Computed properties of NaKTe (F-43m)

This crystal was built from NaLiTe (F-43m) by replacing Li by K.

We optimised the atoms and lattice with plane-wave r2SCAN in VASP, keeping the symmetry. We then ran the hybrid HSE06 (VASP) on the result.

Computing times, on virtual CPUs of a shared Intel Xeon server
Method | k-points | One run
r2SCAN (VASP) | 8×8×8 | not given
rSCAN (GPAW) | 8×8×8 | 71 s on 2 CPUs
HSE06 (VASP) | 4×4×4 | not given
HSE12s (VASP) | 4×4×4 | not given
One run is the wall time to compute the 3-atom cell from scratch, at fixed geometry with those k-points, plus any analysis of its bands, orbitals and charges, which differs between methods.

Spin-orbit coupling is left out of the gap, though the crystal holds Te. A mobility here is the drift mobility that phonons alone allow, with no impurities, defects or alloy disorder; a Hall mobility can be 0.6 to 2 times that. It is from the Boltzmann equation at the r2SCAN geometry, with bands fitted to a separate HSE06 run and spin–orbit coupling added. The phonons and couplings are PBEsol's, as the program for them takes no meta-GGA. The phonons are adjusted to match the speeds of sound and zone-centre vibrations of r2SCAN (VASP), and PBEsol's permittivity is lowered by a rule tuned to measured ones. In tests with r2SCAN the mobility was 0.7 to 1.2 times the highest measured one for the purest crystals (Si, Ge, GaAs and InP). Across 33 crystals this ratio was typically 1.3, as it was with PBEsol, and between 0.8 and 5 in four cases out of five. A change of under about 10% can be numerical.

The crystal is cubic (F-43m). Its primitive cell in extended XYZ format, in Å:
3
Lattice="0 3.8923 3.8923 3.8923 0 3.8923 3.8923 3.8923 0" pbc="T T T"
K 3.892 3.892 3.892
Na 0 0 0
Te 5.838 5.838 5.838

Property | Method and value
Band gap (eV) | r2SCAN gives 2.56, HSE06 gives 2.82
Formation energy (eV/atom) | r2SCAN gives −1.129
Volume per atom (Å³) | r2SCAN gives 39.31
Electron mobility at 300 K (mean over directions), in cm²/(V s) | r2SCAN gives 65

In r2SCAN the gap is nearly direct; the valence edge is mainly Te p; the conduction edge is mainly Te s and Na s. AK13 in the program VASP disagrees on the band gap, giving 5.72 eV.

A sample of this composition has been made, with a cell that fits Pnma (Hitzbleck et al., 1989).

At 0 K, r2SCAN finds no imaginary vibration at the zone centre.